Relaxed structures: MnFeSn

In MnFeSn, every Fe atom was replaced by Co, W or Os. Each began in the structure of MnFeSn, and the atoms and the lattice relaxed within its symmetry.

MnWSn (P63/mmc), held on the lattice of MnFeSn, spin-polarized, relaxed in PBEsol (GPAW):
{"group": "P6_3/mmc", "cell": {"a": 4.323, "c": 5.258}, "sites": [["Mn", "2a", 0, 0, 0], ["Sn", "2c", "1/3", "2/3", 0.25], ["W", "2d", "1/3", "2/3", 0.75]]}
